Relaxed structures: Zn3Bi2

In Zn3Bi2 at 1.5 GPa, every Bi atom was replaced by P or Sb. Each began in the structure of Zn3Bi2, and the atoms and the lattice relaxed at 1.5 GPa within its symmetry.

Zn3Bi2 (Pn-3m), at 1.5 GPa, relaxed in r2SCAN (VASP):
{"group": "Pn-3m", "origin": 2, "cell": {"a": 6.419}, "sites": [["Bi", "4b", 0, 0, 0], ["Zn", "6d", 0.25, 0.25, 0.75]]}

Zn3P2 (Pn-3m), at 1.5 GPa, relaxed in r2SCAN (VASP):
{"group": "Pn-3m", "origin": 2, "cell": {"a": 5.614}, "sites": [["P", "4b", 0, 0, 0], ["Zn", "6d", 0.25, 0.25, 0.75]]}

Zn3P2 (Pn-3m), at 1.5 GPa, relaxed in PBEsol (VASP):
{"group": "Pn-3m", "origin": 2, "cell": {"a": 5.587}, "sites": [["P", "4b", 0, 0, 0], ["Zn", "6d", 0.25, 0.25, 0.75]]}

Zn3Sb2 (Pn-3m), at 1.5 GPa, relaxed in r2SCAN (VASP):
{"group": "Pn-3m", "origin": 2, "cell": {"a": 6.224}, "sites": [["Sb", "4b", 0, 0, 0], ["Zn", "6d", 0.25, 0.25, 0.75]]}

Zn3Sb2 (Pn-3m), at 1.5 GPa, relaxed in PBEsol (VASP):
{"group": "Pn-3m", "origin": 2, "cell": {"a": 6.191}, "sites": [["Sb", "4b", 0, 0, 0], ["Zn", "6d", 0.25, 0.25, 0.75]]}
